YScAlN3 (C2/m)

The starting structure is that of ScN (Fm-3m), with 1/3 of the Sc replaced by Al and 1/3 of the Sc replaced by Y in one ordered arrangement.

Method
Structure relaxed by PBE in the program GPAW. Also run on that structure: LDA (VASP). Relaxed separately: the machine-learned potential PET-OMat-S.

Computing times, on virtual CPUs of a shared server
Method | k-points | One run
PBE (GPAW) | 8×8×3 | 6.4 min on 8 CPUs
LDA (VASP) | 8×8×3 | not given
PET-OMat-S | n/a | under 1 s on 1 CPU
One run is the wall time to compute the 12-atom cell from scratch, at fixed geometry with those k-points, plus any analysis of its bands, orbitals and charges, which differs between methods.

Structure
{"space_group": "C2/m (No. 12)", "abc_angstrom": [10.539, 3.217, 9.04], "angles": [90, 114.59, 90], "sites": [["N", "4i", 0.1604, 0, 0.5892], ["N", "4i", 0.1715, 0, 0.0711], ["N", "4i", 0.483, 0, 0.2364], ["Al", "4i", 0.8344, 0, 0.1561], ["Sc", "2b", 0, 0.5, 0], ["Sc", "2d", 0, 0.5, 0.5], ["Y", "4i", 0.1648, 0, 0.3237]]}

Y has 6 N at 2.31 to 2.42 Å; Sc has 6 N at 2.22 to 2.31 Å; Al has 6 N at 2.03 to 2.28 Å.

Stability
At 0 K, PET-OMat-S finds no imaginary vibration in a supercell of 48 atoms.

Properties
Method | Band gap (eV) | Formation energy (eV/atom) | Volume per atom (Å³) | Bulk modulus (GPa)
PBE | 0.44 | −1.429 | 11.61 | n/a
PET-OMat-S | n/a | −1.503 | 11.65 | 177
LDA | 0.31 | n/a | n/a | n/a

In PBE the gap is indirect; the valence edge is mainly N p; the conduction edge is mainly Sc d and Y d.